Relaxed structures: Li3NbO4

Films of Li3NbO4 were cut with (010) or (110) faces. Each has the bulk's composition, and bare surfaces. Indices refer to the conventional cell of the ordered crystal (Pmn21). On the hexagonal axes of the simpler crystal in which Li and Nb aren't told apart, (010) is of the type {10-10} and (110) is of the type {21-30}. The in-plane lattice was held at the bulk's, and all atoms relaxed.

Li3NbO4 (Pmn21), relaxed in r2SCAN+D3(BJ)-ATM:
{"group": "Pmn2_1", "cell": {"a": 6.498, "b": 5.594, "c": 4.823}, "sites": [["Li", "2a", 0, 0.813, 0.0035], ["Li", "4b", 0.2453, 0.6602, 0.5049], ["Nb", "2a", 0, 0.1631, 0.4969], ["O", "2a", 0, 0.165, 0.1116], ["O", "2a", 0, 0.8446, 0.6017], ["O", "4b", 0.2362, 0.3247, 0.6026]]}

The (010) surface of Li3NbO4 (Pmn21), 11.2 Å film, relaxed in HSE06:
32
Lattice="4.9468 0 0 0 6.4916 0 0 0 22.4272" pbc="T T F"
Li 2.411 1.595 6.701
O 0.559 1.718 6.65
O 0.559 4.773 6.65
Li 2.411 4.897 6.701
Li 0.007 0 7.321
O 3.065 3.246 7.425
Nb 4.932 3.246 7.47
O 2.992 0 7.572
O 0.502 3.246 9.252
O 0.615 0 9.369
Nb 2.451 0 9.35
Li 2.461 3.246 9.449
O 2.993 1.523 10.23
O 2.993 4.969 10.23
Li 0.012 1.657 10.297
Li 0.012 4.835 10.297
Li 2.486 1.589 12.131
Li 2.486 4.902 12.131
O 0.519 1.723 12.198
O 0.519 4.768 12.198
Li 4.934 0 12.979
O 3.088 3.246 13.058
Nb 4.924 3.246 13.077
O 2.976 0 13.175
O 0.518 3.246 14.856
O 0.592 0 15.002
Nb 2.459 0 14.958
Li 2.48 3.246 15.106
Li 4.885 1.651 15.726
Li 4.885 4.841 15.726
O 3.033 1.527 15.777
O 3.033 4.964 15.777

The (010) surface of Li3NbO4 (Pmn21), 11.2 Å film, relaxed in PBEsol:
32
Lattice="4.8579 0 0 0 6.5184 0 0 0 22.4272" pbc="T T F"
O 0.531 1.72 6.617
O 0.531 4.798 6.617
Li 2.39 1.599 6.67
Li 2.39 4.919 6.67
Li 0.027 0 7.32
O 2.973 3.259 7.431
O 2.932 0 7.544
Nb 4.851 3.259 7.463
O 0.566 0 9.349
Nb 2.416 0 9.337
O 0.49 3.259 9.259
Li 2.439 3.259 9.438
O 2.93 1.535 10.231
O 2.93 4.983 10.231
Li 0.03 1.669 10.296
Li 0.03 4.849 10.296
Li 2.459 1.59 12.132
Li 2.459 4.928 12.132
O 0.501 1.724 12.196
O 0.501 4.794 12.196
Li 0.011 0 12.989
O 2.994 3.259 13.078
Nb 4.845 3.259 13.09
O 2.919 0 13.168
O 0.503 3.259 14.883
O 0.544 0 14.996
Nb 2.422 0 14.964
Li 2.456 3.259 15.107
O 2.96 1.539 15.811
Li 4.819 1.66 15.758
Li 4.819 4.858 15.758
O 2.96 4.98 15.811

The (010) surface of Li3NbO4 (Pmn21), 11.2 Å film, relaxed in r2SCAN:
32
Lattice="4.894 0 0 0 6.5062 0 0 0 22.4272" pbc="T T F"
O 0.543 1.715 6.632
O 0.543 4.791 6.632
Li 2.402 1.595 6.67
Li 2.402 4.912 6.67
Li 0.017 0 7.326
O 3.005 3.253 7.435
Nb 4.885 3.253 7.471
O 2.959 0 7.551
Nb 2.43 0 9.343
O 0.497 3.253 9.267
O 0.579 0 9.356
Li 2.447 3.253 9.447
O 2.958 1.534 10.233
O 2.958 4.972 10.233
Li 0.02 1.663 10.3
Li 0.02 4.843 10.3
Li 2.467 1.59 12.127
Li 2.467 4.916 12.127
O 0.511 1.719 12.194
O 0.511 4.787 12.194
Li 0 0 12.98
O 3.026 3.253 13.072
Nb 4.877 3.253 13.085
O 2.944 0 13.16
O 0.512 3.253 14.876
O 0.558 0 14.992
Nb 2.438 0 14.956
Li 2.464 3.253 15.101
O 2.99 1.538 15.795
Li 4.849 1.659 15.758
Li 4.849 4.848 15.758
O 2.99 4.968 15.795

The (010) surface of Li3NbO4 (Pmn21), 11.2 Å film, relaxed in r2SCAN+D3(BJ)-ATM:
32
Lattice="4.8274 0 0 0 6.4962 0 0 0 22.4272" pbc="T T F"
O 0.525 1.709 6.621
O 0.525 4.788 6.621
Li 2.382 1.586 6.66
Li 2.382 4.91 6.66
Li 0.027 0 7.329
O 2.944 3.248 7.444
Nb 4.825 3.248 7.472
O 2.914 0 7.55
Nb 2.403 0 9.345
O 0.488 3.248 9.271
O 0.551 0 9.353
Li 2.425 3.248 9.456
O 2.913 1.536 10.239
O 2.913 4.96 10.239
Li 0.03 1.666 10.302
Li 0.03 4.831 10.302
Li 2.444 1.583 12.125
Li 2.444 4.914 12.125
O 0.499 1.712 12.189
O 0.499 4.784 12.189
Li 0.011 0 12.972
O 2.965 3.248 13.074
Nb 4.817 3.248 13.082
O 2.902 0 13.156
O 0.501 3.248 14.877
O 0.531 0 14.983
Nb 2.411 0 14.955
Li 2.44 3.248 15.098
O 2.938 1.54 15.807
Li 4.796 1.662 15.767
Li 4.796 4.834 15.767
O 2.938 4.957 15.807

The (110) surface of Li3NbO4 (Pmn21), 8.5 Å film, relaxed in HSE06:
32
Lattice="8.5702 0 0 0 4.9468 0 0 0 20.9561" pbc="T T F"
O 3.073 3.036 6.712
Li 2.931 4.892 6.709
Li 1.321 2.422 7.016
O 1.197 0.555 7.102
O 5.963 3.037 7.742
Li 6.037 4.883 7.913
O 4.264 0.599 7.963
Nb 4.253 2.464 7.99
O 0.575 3.076 8.681
Nb 0.574 4.927 8.718
O 7.407 0.531 9.044
Li 7.274 2.478 9.034
O 3.674 2.978 9.674
Li 3.622 0.005 9.826
O 1.721 0.51 10.06
Li 1.855 2.476 10.169
Li 6.645 0.003 10.787
O 6.779 2.983 10.896
Li 4.878 2.479 11.13
O 4.826 0.505 11.282
Li 1.226 0.004 11.922
O 1.093 3.004 11.912
Nb 7.926 2.453 12.238
O 7.925 0.603 12.275
Li 2.463 2.409 13.043
O 4.236 3.072 12.993
Nb 4.247 4.938 12.966
O 2.537 0.563 13.214
O 7.303 3.028 13.854
Li 7.179 4.896 13.94
O 5.427 0.563 14.244
Li 5.569 2.419 14.247

The (110) surface of Li3NbO4 (Pmn21), 8.5 Å film, relaxed in PBEsol:
32
Lattice="8.6055 0 0 0 4.8579 0 0 0 20.9561" pbc="T T F"
O 3.08 2.964 6.672
Li 2.936 4.826 6.677
Li 1.313 2.4 6.992
O 1.186 0.526 7.072
O 5.997 2.964 7.709
Li 6.077 4.818 7.867
O 4.273 0.552 7.956
Nb 4.265 2.428 7.977
O 0.579 2.984 8.688
Nb 0.579 4.846 8.719
O 7.429 0.512 9.043
Li 7.293 2.452 9.036
O 3.688 2.923 9.676
Li 3.638 0.027 9.824
O 1.743 0.496 10.069
Li 1.868 2.451 10.173
Li 6.667 0.022 10.783
O 6.792 2.925 10.888
Li 4.897 2.456 11.132
O 4.847 0.494 11.28
Li 1.242 0.023 11.92
O 1.106 2.941 11.914
Nb 7.956 2.417 12.237
O 7.956 0.555 12.268
O 4.262 2.981 13
Nb 4.27 4.857 12.979
Li 2.458 2.389 13.089
O 2.538 0.535 13.248
O 7.349 2.955 13.884
Li 7.221 4.829 13.964
O 5.455 0.536 14.284
Li 5.599 2.397 14.279

The (110) surface of Li3NbO4 (Pmn21), 8.5 Å film, relaxed in r2SCAN:
32
Lattice="8.5867 0 0 0 4.894 0 0 0 20.9561" pbc="T T F"
O 3.07 2.993 6.684
Li 2.934 4.856 6.674
Li 1.304 2.411 6.99
O 1.191 0.537 7.081
O 5.987 2.993 7.717
Li 6.063 4.847 7.874
O 4.265 0.566 7.959
Nb 4.258 2.444 7.982
O 0.579 3.015 8.69
Nb 0.579 4.879 8.722
O 7.413 0.521 9.046
Li 7.281 2.461 9.037
O 3.68 2.95 9.679
Li 3.633 0.017 9.825
O 1.74 0.504 10.072
Li 1.866 2.459 10.177
Li 6.65 0.012 10.779
O 6.776 2.951 10.885
Li 4.883 2.464 11.131
O 4.836 0.503 11.277
Li 1.236 0.014 11.92
O 1.104 2.968 11.91
Nb 7.937 2.432 12.234
O 7.937 0.568 12.266
O 4.251 3.013 12.997
Nb 4.258 4.891 12.974
Li 2.453 2.4 13.082
O 2.53 0.546 13.239
O 7.325 2.984 13.875
Li 7.212 4.858 13.966
O 5.446 0.546 14.272
Li 5.583 2.409 14.282

The (110) surface of Li3NbO4 (Pmn21), 8.5 Å film, relaxed in r2SCAN+D3(BJ)-ATM:
32
Lattice="8.5719 0 0 0 4.8274 0 0 0 20.9561" pbc="T T F"
O 3.062 2.941 6.67
Li 2.921 4.803 6.66
Li 1.29 2.391 6.982
O 1.174 0.518 7.072
O 5.987 2.941 7.7
Li 6.065 4.794 7.856
O 4.256 0.539 7.958
Nb 4.252 2.418 7.975
O 0.579 2.954 8.7
Nb 0.578 4.818 8.726
Li 7.26 2.438 9.044
O 7.393 0.508 9.053
O 3.678 2.908 9.676
Li 3.63 0.029 9.828
O 1.746 0.495 10.074
Li 1.874 2.435 10.181
Li 6.628 0.022 10.775
O 6.755 2.908 10.883
Li 4.872 2.442 11.128
O 4.823 0.494 11.28
Li 1.241 0.024 11.912
O 1.109 2.922 11.903
Nb 7.924 2.404 12.23
O 7.923 0.541 12.257
Nb 4.249 0.004 12.981
O 4.246 2.953 12.998
Li 2.437 2.38 13.1
O 2.514 0.527 13.256
O 7.328 2.932 13.884
Li 7.212 4.805 13.974
O 5.44 0.528 14.287
Li 5.58 2.389 14.296
